Computed properties of Cu2HgGeSe2Te2 (P1)

This crystal was built from Cu2HgGeSe2Te2 (Fmm2) by rearranging the Se and Te atoms into a pattern of space group P1.

VASP relaxed the cell in r2SCAN, with PBE PAW potentials (Cu, Ge_d, Se, Te, Hg), a 500 eV cutoff, Gaussian smearing of 0.1 eV. That geometry also served for the hybrid HSE06 (VASP). A copy was also relaxed with PBEsol (Quantum ESPRESSO).

Computing times, on virtual CPUs of a shared Intel Xeon server
Method | k-points | One run
r2SCAN (VASP) | 5×5×4 | not given
r2SCAN (GPAW) | 5×5×4 | 14 min on 8 CPUs
PBEsol (Quantum ESPRESSO) | 5×5×4 | not given
HSE06 (VASP) | 3×3×2 | not given
One run is the wall time to compute the 16-atom cell from scratch, at fixed geometry with those k-points, plus any analysis of its bands, orbitals and charges, which differs between methods.

Spin-orbit coupling is left out of the properties listed below, though the crystal holds Hg and Te.

The crystal is triclinic (P1). Its primitive cell in POSCAR format:
Cu2HgGeSe2Te2
1.0
4.2217 -0.0226 5.7541
4.2467 0.0149 -5.7725
-0.0077 8.4974 -0.0275
Cu Ge Se Te Hg
4 2 4 4 2
Direct
0.7683 0.7392 0.2346
0.2494 0.2254 0.7471
0.2759 0.2254 0.2504
0.7685 0.7658 0.7585
0.7496 0.2348 0.5118
0.2449 0.7482 0.9986
0.8918 0.1136 0.7367
0.3911 0.1426 0.5044
0.8895 0.6496 0.9937
0.3456 0.1044 0.9962
0.3966 0.6012 0.2311
0.8992 0.1069 0.2664
0.3976 0.6007 0.7704
0.8506 0.6185 0.5023
0.2646 0.7437 0.4998
0.7497 0.2468 0.9979

Ge has 2 Se at 2.42 to 2.44 and 2 Te at 2.61 to 2.64 Å.

Property | Method and value
Band gap (eV) | r2SCAN gives 0.00, HSE06 gives 0.29, PBEsol gives 0.00
Formation energy (eV/atom) | r2SCAN gives −0.212, PBEsol gives −0.130
Volume per atom (Å³) | r2SCAN gives 25.92, PBEsol gives 25.37

It has no band gap in r2SCAN.

At 0 K, the machine-learned potential PET-MAD-S 1.6 finds no imaginary vibration at the zone centre.